Computed properties of AgCu3Au3In (P3m1)

AgCu3Au3In was modelled from AgCu6In (P-6m2) by making a 2 + 2 superlattice of Cu and Au (0001) planes.

Method
VASP relaxed the cell in r2SCAN, with PBE PAW potentials (Cu, Ag, In_d, Au), a 500 eV cutoff, Gaussian smearing of 0.1 eV. A copy was also relaxed with PBEsol (VASP) and the machine-learned potential PET-MAD-S 1.6.

Computing times, on virtual CPUs of a shared Intel Xeon server
Method | k-points | One run
r2SCAN (VASP) | 7×7×4 | not given
r2SCAN (GPAW) | 7×7×4 | 17 min on 8 CPUs
PBEsol (VASP) | 7×7×4 | not given
TM (VASP) | 7×7×4 | not given
PET-MAD-S 1.6 | n/a | under 1 s on 1 CPU
One run is the wall time to compute the 16-atom cell from scratch, at fixed geometry with those k-points, plus any analysis of its bands, orbitals and charges, which differs between methods.

In a related crystal, the density of states within 0.4 eV of E_F still moved on a denser k-mesh. The density of states is a broadened average over interpolated bands, and can be 20% or more from the value at the Fermi level itself. A review of the runs doubts the density of states from PBEsol (VASP), r2SCAN (VASP) and TM (VASP), as the k-mesh, or the interpolation on it, may be too coarse.

Properties
Property | r2SCAN | PBEsol | PET-MAD-S 1.6
Formation energy (eV/atom) | −0.018 | −0.017 | 0.011
Volume per atom (Å³) | 15.96 | 15.51 | 16.03
Bulk modulus (GPa) | n/a | n/a | 106
Density of states within 0.4 eV of E_F (states/eV per atom) | 0.27 | 0.29 | n/a

It has no band gap in r2SCAN.

Stability
At 0 K, PET-MAD-S 1.6 finds no imaginary vibration in a supercell of 64 atoms.

Structure
The crystal is trigonal (P3m1). Its primitive cell in POSCAR format:
AgCu3Au3In
1.0
5.724 0 0
-2.862 4.9571 0
0 0 8.9975
Au Cu Ag In
6 6 2 2
Direct
0.5009 0.0018 0.9868
0.5009 0.4991 0.9868
0.9982 0.4991 0.9868
0.8338 0.6676 0.2643
0.8338 0.1662 0.2643
0.3324 0.1662 0.2643
0.5166 0.0332 0.5102
0.5166 0.4834 0.5102
0.9668 0.4834 0.5102
0.8169 0.6339 0.7398
0.8169 0.1831 0.7398
0.3661 0.1831 0.7398
0 0 0.9733
0 0 0.5284
0.3333 0.6667 0.2691
0.3333 0.6667 0.7258